Relaxed structures: K2TaNbO6

Biaxial strain was applied to K2TaNbO6 in the (001) plane. Positive strain is tensile. The atoms and the rest of the lattice relaxed, so that the only stress is the imposed one.

K2TaNbO6 (P4mm), -2% biaxial strain in the (001) plane, relaxed in PBE (VASP):
{"group": "P4mm", "cell": {"a": 3.931, "c": 8.579}, "sites": [["K", "1b", 0.5, 0.5, 0.2539], ["K", "1b", 0.5, 0.5, 0.7561], ["Nb", "1a", 0, 0, 0.0146], ["O", "1a", 0, 0, 0.2288], ["O", "1a", 0, 0, 0.7289], ["O", "2c", 0, 0.5, 0.4837], ["O", "2c", 0, 0.5, 0.9859], ["Ta", "1a", 0, 0, 0.5132]]}

K2TaNbO6 (P4mm), -1% biaxial strain in the (001) plane, relaxed in PBE (VASP):
{"group": "P4mm", "cell": {"a": 3.971, "c": 8.348}, "sites": [["K", "1b", 0.5, 0.5, 0.25], ["K", "1b", 0.5, 0.5, 0.7523], ["Nb", "1a", 0, 0, 0.0102], ["O", "1a", 0, 0, 0.2329], ["O", "1a", 0, 0, 0.7331], ["O", "2c", 0, 0.5, 0.4858], ["O", "2c", 0, 0.5, 0.9879], ["Ta", "1a", 0, 0, 0.5089]]}

K2TaNbO6 (P4mm), +1% biaxial strain in the (001) plane, relaxed in PBE (VASP):
{"group": "P4mm", "cell": {"a": 4.052, "c": 8.132}, "sites": [["K", "1b", 0.5, 0.5, 0.2464], ["K", "1b", 0.5, 0.5, 0.7489], ["Nb", "1a", 0, 0, 0.0041], ["O", "1a", 0, 0, 0.2368], ["O", "1a", 0, 0, 0.7372], ["O", "2c", 0, 0.5, 0.4888], ["O", "2c", 0, 0.5, 0.9902], ["Ta", "1a", 0, 0, 0.5033]]}

K2TaNbO6 (P4mm), +2% biaxial strain in the (001) plane, relaxed in PBE (VASP):
{"group": "P4mm", "cell": {"a": 4.092, "c": 8.062}, "sites": [["K", "1b", 0.5, 0.5, 0.2452], ["K", "1b", 0.5, 0.5, 0.7478], ["Nb", "1a", 0, 0, 0.0015], ["O", "1a", 0, 0, 0.2383], ["O", "1a", 0, 0, 0.7388], ["O", "2c", 0, 0.5, 0.4901], ["O", "2c", 0, 0.5, 0.9911], ["Ta", "1a", 0, 0, 0.5009]]}

K2TaNbO6 (P4mm), +2% biaxial strain in the (001) plane, other dimensions held, relaxed in PBE (VASP):
{"group": "P4mm", "cell": {"a": 4.092, "c": 8.22}, "sites": [["K", "1b", 0.5, 0.5, 0.2476], ["K", "1b", 0.5, 0.5, 0.75], ["Nb", "1a", 0, 0, 0.0061], ["O", "1a", 0, 0, 0.2343], ["O", "1a", 0, 0, 0.7345], ["O", "2c", 0, 0.5, 0.4884], ["O", "2c", 0, 0.5, 0.9902], ["Ta", "1a", 0, 0, 0.505]]}
